Crystal record: Ta2Nb2CN3 (P4/mmm)

The starting structure is that of NbN (Fm-3m), with 1/4 of the N replaced by C and 1/2 of the Nb replaced by Ta in one ordered arrangement.

Method
Structure relaxed by r2SCAN in the program VASP. Relaxed separately: PBE (VASP) and the machine-learned potential PET-OMat-S.

Computing times, on virtual CPUs of a shared server
Method | k-points | One run
r2SCAN (VASP) | 9×9×9 | not given
r2SCAN (GPAW) | 9×9×9 | 4.1 min on 8 CPUs
PBE (VASP) | 9×9×9 | not given
revTPSS (VASP) | 9×9×9 | not given
PET-OMat-S | n/a | under 1 s on 1 CPU
One run is the wall time to compute the 8-atom cell from scratch, at fixed geometry with those k-points, plus any analysis of its bands, orbitals and charges, which differs between methods.

A machine-learned potential finds that this structure, once disturbed, distorts and gains at least 45 meV per atom. The density of states is a broadened average over interpolated bands, and can be 20% or more from the value at the Fermi level itself. The formation energy's elemental references include diamond-cubic C. The k-mesh alone can make changes of about 3% in the density of states, so its trend here is hardly resolved.

Structure
The crystal is tetragonal (P4/mmm). Its primitive cell in fractional coordinates:
a, b, c = 4.425, 4.425, 4.421 Å; α, β, γ = 90°, 90°, 90°
C 0 0 0.5
N 0 0.5 0
N 0.5 0 0
N 0.5 0.5 0.5
Nb 0.5 0.5 0
Nb 0 0 0
Ta 0.5 0 0.5
Ta 0 0.5 0.5

Stability
At 0 K, PET-OMat-S finds it unstable, with imaginary vibration at the zone centre (down to 242i cm⁻¹).

Properties
Property | r2SCAN | PBE | PET-OMat-S
Formation energy (eV/atom) | −0.997 | −0.871 | −0.843
Volume per atom (Å³) | 10.82 | 10.90 | 11.02
Bulk modulus (GPa) | n/a | 319 | 297
Density of states at E_F (states/eV per atom) | 0.45 | 0.48 | n/a

It has no band gap in r2SCAN, and the states at the Fermi level are mainly Nb d and Ta d.